Relaxed structures: AgAl

Films of AgAl with (11-20) faces were cut to different thicknesses. Each has the bulk's composition, and bare surfaces. Indices refer to the conventional cell of the ordered crystal (R-3m). On the cubic axes of the simpler crystal in which Al and Ag aren't told apart, (11-20) is of the type {110}. The in-plane lattice was held at the bulk's, and all atoms relaxed.

The (11-20) surface of AgAl (R-3m), 4.4 Å film, relaxed in PBE:
6
Lattice="4.7767 -0.0018 0 -1.8364 4.7926 0 0 0 15.9616" pbc="T T F"
Al 2.388 -0.001 6.527
Ag -0.918 2.396 6.483
Ag 0 0 7.981
Al 1.47 2.395 7.981
Al 2.388 -0.001 9.435
Ag -0.918 2.396 9.479

The (11-20) surface of AgAl (R-3m), 7.4 Å film, relaxed in PBE:
10
Lattice="4.7767 -0.0018 0 -1.8364 4.7926 0 0 0 18.9232" pbc="T T F"
Ag -0.918 2.396 6.503
Al 2.388 -0.001 6.611
Ag 0 0 7.872
Al 1.47 2.395 7.927
Al 2.388 -0.001 9.462
Ag -0.918 2.396 9.462
Al 1.47 2.395 10.996
Ag 0 0 11.051
Al 2.388 -0.001 12.312
Ag -0.918 2.396 12.421

The (11-20) surface of AgAl (R-3m), 10.4 Å film, relaxed in PBE:
14
Lattice="4.7767 -0.0018 0 -1.8364 4.7926 0 0 0 21.8848" pbc="T T F"
Ag -0.918 2.396 6.546
Al 2.388 -0.001 6.65
Ag 0 0 7.888
Al 1.47 2.395 7.941
Al 2.388 -0.001 9.511
Ag -0.918 2.396 9.472
Ag 0 0 10.942
Al 1.47 2.395 10.942
Al 2.388 -0.001 12.374
Ag -0.918 2.396 12.413
Al 1.47 2.395 13.944
Ag 0 0 13.997
Al 2.388 -0.001 15.235
Ag -0.918 2.396 15.339

The (11-20) surface of AgAl (R-3m), 13.3 Å film, relaxed in PBE:
18
Lattice="4.7767 -0.0018 0 -1.8364 4.7926 0 0 0 24.8464" pbc="T T F"
Ag -0.918 2.396 6.522
Al 2.388 -0.001 6.613
Ag 0 0 7.904
Al 1.47 2.395 7.881
Al 2.388 -0.001 9.489
Ag -0.918 2.396 9.469
Al 1.47 2.395 10.909
Ag 0 0 10.953
Al 2.388 -0.001 12.423
Ag -0.918 2.396 12.423
Ag 0 0 13.893
Al 1.47 2.395 13.937
Al 2.388 -0.001 15.357
Ag -0.918 2.396 15.377
Ag 0 0 16.942
Al 1.47 2.395 16.965
Al 2.388 -0.001 18.233
Ag -0.918 2.396 18.325
